Relaxed structures: Cd4ZnSeTe4

One point defect at a time was put into Cd4ZnSeTe4: Te vacancy (site 1 of 4); Te vacancy (site 3 of 4); Te vacancy (site 4 of 4). The perfect cell has 30 atoms. Its lattice was held, and the atoms relaxed.

Cd4ZnSeTe4 (Cm), relaxed in PBEsol (VASP):
{"group": "Cm", "cell": {"a": 7.745, "b": 4.471, "c": 18.493, "beta": 98.02}, "sites": [["Cd", "2a", 0.1026, 0.5, 0.8076], ["Cd", "2a", 0.1994, 0, 0.5986], ["Cd", "2a", 0.401, 0, 0.2034], ["Cd", "2a", 0.4978, 0.5, 0.9933], ["Se", "2a", 0.1505, 0.5, 0.9515], ["Te", "2a", 0.0488, 0, 0.1468], ["Te", "2a", 0.2504, 0, 0.7512], ["Te", "2a", 0.3473, 0.5, 0.5423], ["Te", "2a", 0.4523, 0, 0.3565], ["Zn", "2a", 0.2997, 0.5, 0.3987]]}

A neutral Te vacancy (site 1 of 4) in Cd4ZnSeTe4 (Cm), 30-atom cell, relaxed in PBEsol (VASP):
29
Lattice="-6.7072 -3.8724 0 6.7072 -3.8724 0 2.2357 1.2908 18.3115" pbc="T T T"
Cd -6.472 -3.737 0.362
Te -2.222 -4.1 2.758
Te 2.045 -3.747 2.758
Cd 0.177 -5.912 3.334
Cd 1.676 -0.763 3.334
Cd -2.715 -1.568 3.821
Te -0.039 -5.268 6.27
Te 2.126 -1.272 6.27
Te -2.301 -1.329 6.547
Zn 0.001 -2.667 7.15
Zn 4.398 -2.538 7.15
Zn -4.599 -2.655 7.294
Te -0.007 -2.617 9.834
Te 4.437 -2.57 9.834
Te -4.488 -2.591 9.939
Cd -0.044 -0.025 10.921
Cd -2.226 -3.887 10.979
Cd 2.228 -3.856 10.979
Te -2.123 -3.856 13.816
Te 2.307 -3.783 13.816
Te 0.054 0.031 13.77
Cd 0.133 -5.157 14.912
Cd -2.184 -1.261 14.856
Cd 2.308 -1.179 14.912
Se -2.105 -1.216 17.522
Se 0.227 -5.125 17.585
Se 2.382 -1.113 17.585
Cd 0.156 -2.485 18.283
Cd 4.633 -2.495 18.283

A neutral Te vacancy (site 3 of 4) in Cd4ZnSeTe4 (Cm), 30-atom cell, relaxed in PBEsol (VASP):
29
Lattice="-6.7072 -3.8724 0 6.7072 -3.8724 0 2.2357 1.2908 18.3115" pbc="T T T"
Te -2.224 -3.866 2.702
Te 2.238 -3.868 2.722
Te 0.005 -0.001 2.722
Cd 0.002 -5.166 3.776
Cd 4.47 -5.16 3.776
Cd 2.254 -1.28 3.771
Te 0.003 -5.183 6.624
Te 4.456 -5.151 6.624
Te 2.261 -1.276 6.62
Zn 0.005 -2.579 6.943
Zn -4.466 -2.581 7.561
Zn 4.474 -2.577 7.561
Te 2.216 -6.436 10.147
Te 4.477 -2.608 10.147
Cd -1.753 -3.594 10.844
Cd 1.622 -3.481 10.816
Cd 0.032 -0.727 10.816
Te 2.228 -3.86 13.638
Te 0.007 -0.013 13.638
Te -2.218 -3.862 13.674
Cd 0.017 -5.152 14.713
Cd -2.217 -1.282 14.713
Cd 2.218 -1.301 14.721
Se 0.004 -5.172 17.383
Se 4.466 -5.155 17.383
Se 2.245 -1.286 17.388
Cd -4.468 -2.58 18.182
Cd 0 -2.582 18.155
Cd 4.475 -2.58 18.182

A neutral Te vacancy (site 4 of 4) in Cd4ZnSeTe4 (Cm), 30-atom cell, relaxed in PBEsol (VASP):
29
Lattice="-6.7072 -3.8724 0 6.7072 -3.8724 0 2.2357 1.2908 18.3115" pbc="T T T"
Te -2.228 -3.89 2.576
Te 2.224 -3.857 2.576
Te 0.003 0.002 2.712
Cd 0.006 -5.12 3.746
Cd -2.263 -1.307 3.711
Cd 2.276 -1.307 3.746
Te 0.082 -5.068 6.595
Te -2.18 -1.259 6.571
Te 2.359 -1.267 6.595
Zn -4.427 -2.556 7.401
Zn 4.625 -2.569 7.46
Zn 0.088 -2.455 7.46
Te -4.43 -2.557 10.059
Te 4.79 -2.588 10.141
Te 0.154 -2.303 10.141
Cd -2.081 -3.777 10.935
Cd 2.396 -3.786 10.935
Cd 0.266 0.153 11.768
Te -2.234 -4.069 13.75
Te 2.066 -3.773 13.75
Cd 6.836 -1.961 14.37
Cd 1.72 -0.844 14.37
Cd -2.732 -1.577 14.883
Se 6.646 -1.433 17.107
Se 2.082 -1.273 17.107
Se -2.329 -1.345 17.433
Cd -0.023 -2.705 18.008
Cd 4.353 -2.539 18.008
Cd 2.077 1.199 18.2
